V3PdCd8 (P4/mmm)

This crystal was derived from V3PtZn8 (P4/mmm; itself made from VZn3 by substitution) by replacing Pt by Pd, then replacing Zn by Cd.

How was it computed?
The DFT code relaxed the cell in PBE, with the DFT code's soft PAW datasets, plane waves to 420 eV, Gaussian smearing of 0.1 eV. That geometry also served for r2SCAN. A copy was also relaxed with the machine-learned potential MACE-MPA-0.

Computing times, on virtual CPUs of a shared Intel Xeon (Granite Rapids) server
Method | k-points | One run
PBE | 9×9×3 | 2.9 min on 4 CPUs
r2SCAN | 9×9×3 | 81 s on 8 CPUs
MACE-MPA-0 | n/a | under 1 s on 1 CPU
One run is the wall time to compute the 12-atom cell from scratch, at fixed geometry with those k-points, plus any analysis of its bands, orbitals and charges, which differs between methods.

The density of states is a broadened average over interpolated bands, and can be 20% or more from the value at the Fermi level itself. Bulk V3PdCd8 was computed with parallel spins. At its relaxed geometry under PBE, the lower of two antiparallel starts ends about 65 meV per magnetic atom lower, so the moment, gap and stability given are not the ground state's.

Where are the atoms?
data_V3PdCd8
_symmetry_space_group_name_H-M 'P4/mmm'
_symmetry_Int_Tables_number 123
_cell_length_a 4.28
_cell_length_b 4.28
_cell_length_c 12.716
_cell_angle_alpha 90
_cell_angle_beta 90
_cell_angle_gamma 90
loop_
_atom_site_label
_atom_site_fract_x
_atom_site_fract_y
_atom_site_fract_z
V1 0 0 0.3306
V2 0 0 0
Cd1 0 0.5 0.1566
Cd2 0.5 0.5 0.3275
Cd3 0 0.5 0.5
Pd1 0.5 0.5 0

What is known of its stability?
At 0 K, MACE-MPA-0 finds no imaginary vibration in a supercell of 48 atoms. In PBE it is unstable against its elements.

What does the calculation predict?
Formation energy (eV/atom): PBE gives 0.189, MACE-MPA-0 gives 0.192
Spin moment per atom (μB): PBE gives 0.72, r2SCAN gives 0.82
Volume per atom (Å³): PBE gives 19.41, MACE-MPA-0 gives 19.15
Bulk modulus (GPa): MACE-MPA-0 gives 70
Density of states within 0.4 eV of E_F (states/eV per atom): PBE gives 0.83, r2SCAN gives 0.68

It has no band gap in PBE, and the states at the Fermi level are mainly V d.